Relaxed structures from a DFT study of SiGe (F-43m) with In on 0.926% of the Si sites (2.2×10²⁰ cm⁻³); ordered alloy, periodic array of neutral dopants, at the undoped r2SCAN lattice

They can include metastable forms, forms that only their symmetry keeps from distorting, and reference structures, such as a clean host or a free molecule. Many lattices were held, and may come from another functional.

A doped cell (108 Ge, 1 In and 107 Si atoms), relaxed in r2SCAN on the undoped crystal's lattice:
216
Lattice="16.6404 0 0 0 16.6404 0 0 0 16.6404" pbc="T T T"
Ge 5.547 -0.001 -0.001
Ge 16.638 0.002 0.002
Ge 2.773 2.772 0
Ge 13.863 2.777 0.008
Ge 5.547 5.548 0
Ge 11.097 5.543 0.008
Ge 2.773 8.322 -0.001
Ge 8.323 8.318 0.002
Ge 0.001 11.093 -0.001
Ge 5.548 11.092 -0.001
Ge 11.093 11.093 0
Ge 2.772 13.869 -0.001
Ge 8.319 13.867 -0.001
Ge 13.868 13.867 0
Si 1.382 1.391 1.391
Si 6.932 1.385 1.385
Si 12.462 1.361 1.361
Si 9.681 4.142 1.361
Si 4.16 4.16 1.386
Si 15.28 4.178 1.361
Si 1.388 6.935 1.385
Si 6.938 6.929 1.391
Si 12.498 6.96 1.361
Si 4.161 9.707 1.385
Si 9.711 9.702 1.391
Si 15.255 9.708 1.385
Si 1.387 12.481 1.385
Si 6.934 12.48 1.385
Si 12.48 12.48 1.386
Si 4.16 15.254 1.385
Si 9.705 15.252 1.385
Si 15.25 15.258 1.391
Ge 11.006 2.686 2.686
Ge 13.954 5.634 2.686
Ge 2.773 0 2.772
Ge 13.863 0.008 2.777
Ge 5.547 2.774 2.774
Ge 16.632 2.777 2.777
Ge 2.774 5.547 2.774
Ge 8.328 5.543 2.777
Ge 0.026 8.346 2.776
Ge 5.547 8.32 2.772
Ge 11.097 8.312 2.777
Ge 2.782 11.102 2.771
Ge 8.32 11.093 2.772
Ge 13.867 11.094 2.774
Ge 0 13.867 2.772
Ge 5.538 13.859 2.771
Ge 11.094 13.867 2.774
Ge 8.295 16.615 2.776
Si 9.681 1.361 4.142
Si 15.28 6.96 4.142
Si 4.16 1.386 4.16
Si 15.28 1.361 4.178
Si 1.385 4.16 4.16
Si 6.935 4.16 4.16
In 12.48 4.16 4.16
Si 4.16 6.934 4.16
Si 9.681 6.96 4.178
Si 1.403 9.724 4.16
Si 6.917 9.724 4.16
Si 12.48 9.706 4.16
Si 4.16 12.48 4.16
Si 9.706 12.48 4.16
Si 15.254 12.48 4.16
Si 1.403 15.237 4.16
Si 6.917 15.237 4.16
Si 12.48 15.255 4.16
Ge 5.547 0 5.548
Ge 11.097 0.008 5.543
Ge 2.774 2.774 5.547
Ge 8.328 2.777 5.543
Ge 5.547 5.547 5.547
Ge 16.632 5.543 5.543
Ge 2.773 8.32 5.548
Ge 8.295 8.346 5.544
Ge 13.863 8.312 5.543
Ge 0 11.093 5.548
Ge 5.538 11.102 5.549
Ge 11.094 11.094 5.547
Ge 2.782 13.859 5.549
Ge 8.32 13.867 5.548
Ge 13.867 13.867 5.547
Ge 0.026 16.615 5.544
Ge 13.954 2.686 5.634
Ge 11.006 5.634 5.634
Si 1.388 1.385 6.935
Si 6.938 1.391 6.929
Si 4.16 4.16 6.934
Si 1.382 6.929 6.929
Si 6.932 6.935 6.935
Si 4.16 9.707 6.935
Si 9.705 9.708 6.935
Si 15.25 9.702 6.929
Si 1.387 12.48 6.935
Si 6.934 12.481 6.935
Si 12.48 12.48 6.934
Si 4.161 15.254 6.935
Si 9.711 15.258 6.929
Si 15.255 15.252 6.935
Si 12.498 1.361 6.96
Si 15.28 4.142 6.96
Si 9.681 4.178 6.96
Si 12.462 6.96 6.96
Ge 2.773 -0.001 8.322
Ge 8.323 0.002 8.318
Ge 0.026 2.776 8.346
Ge 5.547 2.772 8.32
Ge 11.097 2.777 8.312
Ge 2.773 5.548 8.32
Ge 8.295 5.544 8.346
Ge 13.863 5.543 8.312
Ge 5.547 8.322 8.322
Ge 11.096 8.346 8.346
Ge 16.638 8.318 8.318
Ge 2.772 11.092 8.321
Ge 8.319 11.093 8.322
Ge 13.868 11.093 8.32
Ge 0.001 13.867 8.322
Ge 5.548 13.869 8.321
Ge 11.093 13.867 8.32
Ge 13.864 16.615 8.346
Si 4.161 1.385 9.707
Si 9.711 1.391 9.702
Si 15.255 1.385 9.708
Si 1.403 4.16 9.724
Si 6.917 4.16 9.724
Si 12.48 4.16 9.706
Si 4.16 6.935 9.707
Si 9.705 6.935 9.708
Si 15.25 6.929 9.702
Si 1.385 9.705 9.705
Si 6.933 9.707 9.707
Si 12.481 9.724 9.724
Si 4.16 12.48 9.706
Si 9.705 12.481 9.707
Si 15.255 12.48 9.707
Si 12.48 15.237 9.724
Si 1.387 15.253 9.707
Si 6.935 15.255 9.705
Ge 0.001 -0.001 11.093
Ge 5.548 -0.001 11.092
Ge 11.093 0 11.093
Ge 2.782 2.771 11.102
Ge 8.32 2.772 11.093
Ge 13.867 2.774 11.094
Ge 0 5.548 11.093
Ge 5.538 5.549 11.102
Ge 11.094 5.547 11.094
Ge 2.772 8.321 11.092
Ge 8.319 8.322 11.093
Ge 13.868 8.32 11.093
Ge 0.001 11.092 11.092
Ge 5.546 11.095 11.095
Ge 11.092 11.102 11.102
Ge 2.774 13.866 11.095
Ge 8.319 13.869 11.092
Ge 13.869 13.859 11.102
Si 1.387 1.385 12.481
Si 6.934 1.385 12.48
Si 12.48 1.386 12.48
Si 4.16 4.16 12.48
Si 9.706 4.16 12.48
Si 15.254 4.16 12.48
Si 1.387 6.935 12.48
Si 6.934 6.935 12.481
Si 12.48 6.934 12.48
Si 4.16 9.706 12.48
Si 9.705 9.707 12.481
Si 15.255 9.707 12.48
Si 1.386 12.48 12.48
Si 6.934 12.48 12.48
Si 12.48 12.48 12.48
Si 4.16 15.254 12.48
Si 9.705 15.254 12.48
Si 15.255 15.254 12.481
Ge 2.772 -0.001 13.869
Ge 8.319 -0.001 13.867
Ge 13.868 0 13.867
Ge 0 2.772 13.867
Ge 5.538 2.771 13.859
Ge 11.094 2.774 13.867
Ge 2.782 5.549 13.859
Ge 8.32 5.548 13.867
Ge 13.867 5.547 13.867
Ge 0.001 8.322 13.867
Ge 5.548 8.321 13.869
Ge 11.093 8.32 13.867
Ge 2.774 11.095 13.866
Ge 8.319 11.092 13.869
Ge 13.869 11.102 13.859
Ge 0.001 13.869 13.869
Ge 5.546 13.866 13.866
Ge 11.092 13.859 13.859
Si 1.403 4.16 15.237
Si 6.917 4.16 15.237
Si 12.48 9.724 15.237
Si 12.481 15.237 15.237
Si 4.16 1.385 15.254
Si 9.705 1.385 15.252
Si 15.25 1.391 15.258
Si 12.48 4.16 15.255
Si 4.161 6.935 15.254
Si 9.711 6.929 15.258
Si 15.255 6.935 15.252
Si 1.387 9.707 15.253
Si 6.935 9.705 15.255
Si 4.16 12.48 15.254
Si 9.705 12.48 15.254
Si 15.255 12.481 15.254
Si 1.385 15.255 15.255
Si 6.933 15.253 15.253
Ge 8.295 2.776 16.615
Ge 0.026 5.544 16.615
Ge 13.864 8.346 16.615
Ge 11.096 16.615 16.615
